Relaxed structures: ScInTe3

In ScInTe3, one Te atom in 18 (next to 1 In and 2 Sc) was replaced by As or Bi. All runs used one cell of 30 atoms, in which the atoms and the lattice relaxed.

ScInTe3 (Cc), relaxed in rev-vdW-DF2 (CP2K):
{"group": "Cc", "cell": {"a": 4.304, "b": 21.838, "c": 7.122, "beta": 90.04}, "sites": [["In", "4a", 0.4995, 0.1214, 0.9205], ["Sc", "4a", 0.0003, 0.1673, 0.5015], ["Te", "4a", 0.0003, 0.2657, 0.211], ["Te", "4a", 0.0006, 0.3979, 0.8089], ["Te", "4a", 0.4993, 0.4423, 0.2445]]}

As substituting for Te (next to 1 In and 2 Sc) in ScInTe3 (Cc), 1 in 18, relaxed in r2SCAN+rVV10 (our DFT code):
30
Lattice="4.2608 0.0229 -7.0644 8.5092 -0.0226 7.0568 -6.3852 -10.8001 0.0402" pbc="T T T"
In 0.007 -8.244 -6.452
Te 2.138 -2.21 -5.636
Te -2.126 -9.572 -5.217
Te -0.014 -5.775 -5.056
Sc 2.132 -7.151 -3.513
In 2.151 -2.508 -2.907
In 6.39 -2.506 -2.928
Te 0.011 -8.555 -2.125
Te 4.254 -8.551 -2.126
Te 4.279 -1.175 -1.658
Te 8.547 -1.202 -1.726
Te 6.382 -4.991 -1.552
Te 2.152 -4.983 -1.516
Sc -0.019 -3.597 -0.02
Sc 8.468 -3.561 0.037
Sc 4.322 -3.564 0.067
In -0.005 -8.251 0.596
In 4.249 -8.277 0.602
As 6.397 -2.561 1.373
Te 2.114 -2.233 1.41
Te -2.115 -9.605 1.841
Te 2.108 -9.618 1.827
Te -0.004 -5.79 1.993
Te 4.266 -5.811 2.005
Sc 2.121 -7.196 3.533
Sc 6.382 -7.186 3.574
In 6.37 -2.527 3.933
Te 4.243 -8.582 4.942
Te 8.473 -1.237 5.322
Te 6.358 -4.966 5.496

As substituting for Te (next to 1 In and 2 Sc) in ScInTe3 (Cc), 1 in 18, relaxed in rVV10 (our DFT code):
30
Lattice="4.3224 0.0303 -7.1567 8.6302 -0.0298 7.1478 -6.4768 -10.7867 0.0526" pbc="T T T"
In 0.01 -8.26 -6.539
Te 2.168 -2.169 -5.733
Te -2.155 -9.605 -5.254
Te -0.012 -5.747 -5.099
Sc 2.163 -7.14 -3.557
In 6.482 -2.47 -2.966
In 2.182 -2.474 -2.949
Te 0.011 -8.578 -2.178
Te 4.315 -8.575 -2.177
Te 8.673 -1.152 -1.717
Te 4.339 -1.124 -1.649
Te 2.187 -4.995 -1.512
Te 6.471 -5.003 -1.547
Sc -0.02 -3.595 -0.022
Sc 8.583 -3.549 0.044
Sc 4.39 -3.551 0.079
In -0.006 -8.28 0.601
In 4.308 -8.301 0.609
As 6.489 -2.468 1.351
Te 2.141 -2.201 1.409
Te -2.144 -9.652 1.895
Te 2.136 -9.667 1.88
Te -0.004 -5.771 2.038
Te 4.324 -5.79 2.054
Sc 2.151 -7.196 3.58
Sc 6.472 -7.182 3.628
In 6.461 -2.491 3.967
Te 4.302 -8.614 4.982
Te 8.594 -1.196 5.424
Te 6.445 -4.979 5.587

As substituting for Te (next to 1 In and 2 Sc) in ScInTe3 (Cc), 1 in 18, relaxed in rev-vdW-DF2 (CP2K):
30
Lattice="4.2856 0.025 -7.1223 8.556 -0.0245 7.1129 -6.4212 -10.8069 0.0445" pbc="T T T"
In 0.011 -8.203 -6.515
Te 2.147 -2.18 -5.714
Te -2.135 -9.584 -5.25
Te -0.012 -5.725 -5.048
Sc 2.145 -7.159 -3.554
In 6.429 -2.559 -2.959
In 2.166 -2.556 -2.941
Te 0.012 -8.591 -2.171
Te 4.279 -8.588 -2.173
Te 4.306 -1.172 -1.661
Te 8.59 -1.195 -1.72
Te 6.417 -5.054 -1.512
Te 2.162 -5.043 -1.48
Sc -0.02 -3.597 -0.032
Sc 8.517 -3.567 0.025
Sc 4.343 -3.568 0.054
In -0.008 -8.212 0.595
In 4.271 -8.236 0.602
As 6.431 -2.497 1.333
Te 2.126 -2.206 1.393
Te -2.126 -9.625 1.867
Te 2.116 -9.638 1.85
Te 4.29 -5.761 2.073
Te -0.005 -5.74 2.06
Sc 2.133 -7.207 3.547
Sc 6.419 -7.195 3.594
In 6.401 -2.556 3.95
Te 4.266 -8.622 4.948
Te 8.525 -1.23 5.38
Te 6.394 -5.016 5.58

Bi substituting for Te (next to 1 In and 2 Sc) in ScInTe3 (Cc), 1 in 18, relaxed in r2SCAN+rVV10 (our DFT code):
30
Lattice="4.2738 0.0009 -7.1051 8.5692 -0.0012 7.1183 -6.4213 -10.7825 -0.0051" pbc="T T T"
In 0.005 -8.239 -6.534
Te 2.132 -2.216 -5.695
Te -2.142 -9.556 -5.301
Te -0.018 -5.777 -5.11
Sc 2.135 -7.195 -3.567
In 2.105 -2.514 -2.965
In 6.441 -2.547 -2.962
Te -0.005 -8.564 -2.167
Te 4.275 -8.549 -2.146
Te 4.279 -1.225 -1.74
Te 8.534 -1.216 -1.653
Te 2.087 -5.008 -1.583
Te 6.422 -5.005 -1.542
Sc 4.203 -3.637 -0.067
Sc -0.011 -3.596 0.013
Sc 8.641 -3.646 -0.046
In 0.008 -8.226 0.563
In 4.286 -8.229 0.587
Te 2.135 -2.229 1.415
Bi 6.414 -2.242 1.357
Te -2.118 -9.591 1.789
Te 2.132 -9.572 1.809
Te 0.006 -5.791 2.015
Te 4.305 -5.759 2.007
Sc 2.147 -7.175 3.558
Sc 6.426 -7.176 3.563
In 6.435 -2.499 4.148
Te 4.286 -8.55 4.954
Te 8.575 -1.199 5.459
Te 6.479 -5.014 5.571

Bi substituting for Te (next to 1 In and 2 Sc) in ScInTe3 (Cc), 1 in 18, relaxed in rVV10 (our DFT code):
30
Lattice="4.3375 0.012 -7.2023 8.6864 -0.0086 7.2093 -6.515 -10.7754 0.013" pbc="T T T"
In 0.004 -8.241 -6.628
Te -2.17 -9.586 -5.343
Te -0.025 -5.735 -5.151
Sc 2.165 -7.186 -3.613
In 2.134 -2.473 -3.003
In 6.537 -2.514 -3.004
Te -0.006 -8.594 -2.226
Te 4.334 -8.576 -2.201
Te 4.345 -1.179 -1.724
Te 2.116 -5.021 -1.582
Te 8.661 -1.173 -1.641
Te -2.117 -5.043 -1.526
Te 6.512 -5.016 -1.533
Sc 4.255 -3.637 -0.063
Sc 8.772 -3.646 -0.055
Sc -0.013 -3.593 0.02
In 0.006 -8.241 0.562
In 4.339 -8.246 0.592
Bi 6.506 -2.148 1.342
Te 2.163 -2.191 1.416
Te 10.85 -2.177 1.418
Te -2.149 -9.633 1.835
Te 2.154 -9.616 1.859
Te 0.005 -5.769 2.071
Te 4.362 -5.729 2.06
Sc 2.174 -7.177 3.612
Sc 6.51 -7.175 3.612
In 6.523 -2.499 4.185
Te 4.341 -8.59 4.99
Te 8.687 -1.165 5.567

Bi substituting for Te (next to 1 In and 2 Sc) in ScInTe3 (Cc), 1 in 18, relaxed in rev-vdW-DF2 (CP2K):
30
Lattice="4.2362 -0.0422 -7.1232 8.5751 0.0303 7.1852 -6.3957 -10.9459 -0.089" pbc="T T T"
In -0.024 -8.302 -6.591
Te -2.158 -9.713 -5.331
Te -0.031 -5.839 -5.083
Sc -2.159 -7.32 -3.596
Sc 2.115 -7.327 -3.589
In 2.089 -2.657 -3.011
In 6.434 -2.718 -3.005
Te -0.022 -8.747 -2.206
Te 4.251 -8.739 -2.19
Te 4.275 -1.3 -1.774
Te 8.527 -1.341 -1.642
Te 2.104 -5.151 -1.55
Te 6.412 -5.195 -1.518
Sc 4.258 -3.725 -0.097
Sc 8.567 -3.776 -0.037
Sc -0.014 -3.667 -0.028
In 0.022 -8.277 0.554
In 4.305 -8.26 0.571
Bi 6.384 -1.912 1.206
Te 10.635 -2.253 1.401
Te 2.179 -2.242 1.357
Te -2.133 -9.674 1.803
Te 2.163 -9.679 1.818
Te 0.019 -5.814 2.047
Te 4.314 -5.787 2.061
Sc 2.157 -7.28 3.531
In 6.503 -2.646 4.013
Te 4.276 -8.702 4.956
Te 8.559 -1.242 5.502
Te 6.476 -5.108 5.626
